Relaxed structures: La2Co5B4

In La2Co5B4, one Co atom in 15 (site 1 of 3) was replaced by Ru or Pt. All runs used one cell of 33 atoms, in which the atoms and the lattice relaxed.

Ru substituting for Co (site 1 of 3) in La2Co5B4 (Fmmm), 1 in 15, relaxed in r2SCAN:
{"group": "Fmmm", "cell": {"a": 9.716, "b": 10.633, "c": 15.492}, "sites": [["B", "16o", 0.1725, 0.1289, 0], ["B", "32p", 0.1651, 0.1265, 0.3328], ["Co", "8d", 0.25, 0, 0.25], ["Co", "8f", 0.25, 0.25, 0.25], ["Co", "8i", 0, 0, 0.3328], ["Co", "16j", 0.25, 0.25, 0.0843], ["Co", "16n", 0.2454, 0, 0.4165], ["La", "8h", 0, 0.1449, 0.5], ["La", "16m", 0, 0.1447, 0.1669], ["Ru", "4a", 0, 0, 0]]}

Ru substituting for Co (site 1 of 3) in La2Co5B4 (Fmmm), 1 in 15, relaxed in PBEsol:
{"group": "Fmmm", "cell": {"a": 9.624, "b": 10.582, "c": 15.383}, "sites": [["B", "16o", 0.1714, 0.1295, 0], ["B", "32p", 0.1637, 0.1269, 0.3328], ["Co", "8d", 0.25, 0, 0.25], ["Co", "8f", 0.25, 0.25, 0.25], ["Co", "8i", 0, 0, 0.3328], ["Co", "16j", 0.25, 0.25, 0.0845], ["Co", "16n", 0.2458, 0, 0.4164], ["La", "8h", 0, 0.1449, 0.5], ["La", "16m", 0, 0.1447, 0.1669], ["Ru", "4a", 0, 0, 0]]}

Ru substituting for Co (site 1 of 3) in La2Co5B4 (Fmmm), 1 in 15, relaxed in r2SCAN+rVV10:
{"group": "Fmmm", "cell": {"a": 9.681, "b": 10.61, "c": 15.453}, "sites": [["B", "16o", 0.1724, 0.129, 0], ["B", "32p", 0.1649, 0.1265, 0.3328], ["Co", "8d", 0.25, 0, 0.25], ["Co", "8f", 0.25, 0.25, 0.25], ["Co", "8i", 0, 0, 0.3328], ["Co", "16j", 0.25, 0.25, 0.0844], ["Co", "16n", 0.2454, 0, 0.4165], ["La", "8h", 0, 0.1449, 0.5], ["La", "16m", 0, 0.1447, 0.1669], ["Ru", "4a", 0, 0, 0]]}

Ru substituting for Co (site 1 of 3) in La2Co5B4 (Fmmm), 1 in 15, relaxed in HSE06:
{"group": "Fmmm", "cell": {"a": 9.599, "b": 10.593, "c": 15.512}, "sites": [["B", "16o", 0.1747, 0.1273, 0], ["B", "32p", 0.1672, 0.1256, 0.3328], ["Co", "8d", 0.25, 0, 0.25], ["Co", "8f", 0.25, 0.25, 0.25], ["Co", "8i", 0, 0, 0.3324], ["Co", "16j", 0.25, 0.25, 0.0842], ["Co", "16n", 0.2441, 0, 0.4166], ["La", "8h", 0, 0.1461, 0.5], ["La", "16m", 0, 0.145, 0.1669], ["Ru", "4a", 0, 0, 0]]}

Pt substituting for Co (site 1 of 3) in La2Co5B4 (Fmmm), 1 in 15, relaxed in r2SCAN:
{"group": "Fmmm", "cell": {"a": 9.749, "b": 10.618, "c": 15.547}, "sites": [["B", "16o", 0.1765, 0.1288, 0], ["B", "32p", 0.1647, 0.1269, 0.3325], ["Co", "8d", 0.25, 0, 0.25], ["Co", "8f", 0.25, 0.25, 0.25], ["Co", "8i", 0, 0, 0.3327], ["Co", "16j", 0.25, 0.25, 0.0845], ["Co", "16n", 0.2451, 0, 0.4161], ["La", "8h", 0, 0.1461, 0.5], ["La", "16m", 0, 0.1465, 0.17], ["Pt", "4a", 0, 0, 0]]}

Pt substituting for Co (site 1 of 3) in La2Co5B4 (Fmmm), 1 in 15, relaxed in PBEsol:
{"group": "Fmmm", "cell": {"a": 9.65, "b": 10.578, "c": 15.447}, "sites": [["B", "16o", 0.1759, 0.1292, 0], ["B", "32p", 0.1634, 0.1273, 0.3325], ["Co", "8d", 0.25, 0, 0.25], ["Co", "8f", 0.25, 0.25, 0.25], ["Co", "8i", 0, 0, 0.3328], ["Co", "16j", 0.25, 0.25, 0.0848], ["Co", "16n", 0.2456, 0, 0.4159], ["La", "8h", 0, 0.1461, 0.5], ["La", "16m", 0, 0.1461, 0.1699], ["Pt", "4a", 0, 0, 0]]}

Pt substituting for Co (site 1 of 3) in La2Co5B4 (Fmmm), 1 in 15, relaxed in r2SCAN+rVV10:
{"group": "Fmmm", "cell": {"a": 9.711, "b": 10.601, "c": 15.512}, "sites": [["B", "16o", 0.1764, 0.129, 0], ["B", "32p", 0.1645, 0.127, 0.3325], ["Co", "8d", 0.25, 0, 0.25], ["Co", "8f", 0.25, 0.25, 0.25], ["Co", "8i", 0, 0, 0.3328], ["Co", "16j", 0.25, 0.25, 0.0846], ["Co", "16n", 0.2453, 0, 0.4161], ["La", "8h", 0, 0.146, 0.5], ["La", "16m", 0, 0.1462, 0.1699], ["Pt", "4a", 0, 0, 0]]}

Pt substituting for Co (site 1 of 3) in La2Co5B4 (Fmmm), 1 in 15, relaxed in HSE06:
{"group": "Fmmm", "cell": {"a": 9.637, "b": 10.59, "c": 15.543}, "sites": [["B", "16o", 0.1783, 0.1283, 0], ["B", "32p", 0.1661, 0.1266, 0.3324], ["Co", "8d", 0.25, 0, 0.25], ["Co", "8f", 0.25, 0.25, 0.25], ["Co", "8i", 0, 0, 0.3331], ["Co", "16j", 0.25, 0.25, 0.0843], ["Co", "16n", 0.2447, 0, 0.4161], ["La", "8h", 0, 0.1478, 0.5], ["La", "16m", 0, 0.1477, 0.1701], ["Pt", "4a", 0, 0, 0]]}
